Relaxed structures: PtSi5C5Sn

A uniaxial stress strained PtSi5C5Sn along [1-100]. Positive strain is tensile. Indices refer to the conventional cell of the ordered crystal (P3m1). The atoms and the rest of the lattice relaxed, so that the only stress is the imposed one.

PtSi5C5Sn (P3m1), +0.8% uniaxial strain along [1-100], relaxed in PBEsol (VASP):
{"group": "Cm", "cell": {"a": 5.523, "b": 3.156, "c": 17.014, "beta": 90.08}, "sites": [["C", "2a", 0.0024, 0, 0.3926], ["C", "2a", 0.1643, 0.5, 0.0636], ["C", "2a", 0.1672, 0.5, 0.6844], ["C", "2a", 0.3332, 0, 0.2093], ["C", "2a", 0.3348, 0, 0.5376], ["Pt", "2a", 0.4988, 0.5, 0.8798], ["Si", "2a", 0.002, 0, 0.5009], ["Si", "2a", 0.1656, 0.5, 0.1736], ["Si", "2a", 0.1669, 0.5, 0.7944], ["Si", "2a", 0.3344, 0, 0.648], ["Si", "2a", 0.4967, 0.5, 0.0252], ["Sn", "2a", 0.3336, 0, 0.3369]]}

PtSi5C5Sn (P3m1), +1.6% uniaxial strain along [1-100], relaxed in PBEsol (VASP):
{"group": "Cm", "cell": {"a": 5.567, "b": 3.149, "c": 16.998, "beta": 90.12}, "sites": [["C", "2a", 0.0048, 0, 0.3925], ["C", "2a", 0.1626, 0.5, 0.0635], ["C", "2a", 0.1674, 0.5, 0.6844], ["C", "2a", 0.3334, 0, 0.2093], ["C", "2a", 0.336, 0, 0.5376], ["Pt", "2a", 0.4971, 0.5, 0.8796], ["Si", "2a", 0.0037, 0, 0.5009], ["Si", "2a", 0.1651, 0.5, 0.1736], ["Si", "2a", 0.1666, 0.5, 0.7945], ["Si", "2a", 0.3351, 0, 0.6481], ["Si", "2a", 0.4942, 0.5, 0.0252], ["Sn", "2a", 0.334, 0, 0.337]]}

PtSi5C5Sn (P3m1), +2.4% uniaxial strain along [1-100], relaxed in PBEsol (VASP):
{"group": "Cm", "cell": {"a": 5.611, "b": 3.142, "c": 16.983, "beta": 90.17}, "sites": [["C", "2a", 0.007, 0, 0.3924], ["C", "2a", 0.161, 0.5, 0.0634], ["C", "2a", 0.1675, 0.5, 0.6844], ["C", "2a", 0.3336, 0, 0.2093], ["C", "2a", 0.3371, 0, 0.5376], ["Pt", "2a", 0.4956, 0.5, 0.8794], ["Si", "2a", 0.0053, 0, 0.5009], ["Si", "2a", 0.1646, 0.5, 0.1737], ["Si", "2a", 0.1664, 0.5, 0.7946], ["Si", "2a", 0.3357, 0, 0.6482], ["Si", "2a", 0.4918, 0.5, 0.0252], ["Sn", "2a", 0.3344, 0, 0.3372]]}

PtSi5C5Sn (P3m1), +2.4% uniaxial strain along [1-100], other dimensions held, relaxed in PBEsol (VASP):
{"group": "Cm", "cell": {"a": 5.611, "b": 3.164, "c": 17.029, "beta": 90.0}, "sites": [["C", "2a", 0.0055, 0, 0.6076], ["C", "2a", 0.1642, 0.5, 0.9365], ["C", "2a", 0.166, 0.5, 0.3156], ["C", "2a", 0.3345, 0, 0.7907], ["C", "2a", 0.3357, 0, 0.4624], ["Pt", "2a", 0.4946, 0.5, 0.1209], ["Si", "2a", 0.0037, 0, 0.4991], ["Si", "2a", 0.1649, 0.5, 0.2053], ["Si", "2a", 0.1664, 0.5, 0.8263], ["Si", "2a", 0.334, 0, 0.3518], ["Si", "2a", 0.4959, 0.5, 0.9748], ["Sn", "2a", 0.3346, 0, 0.6627]]}
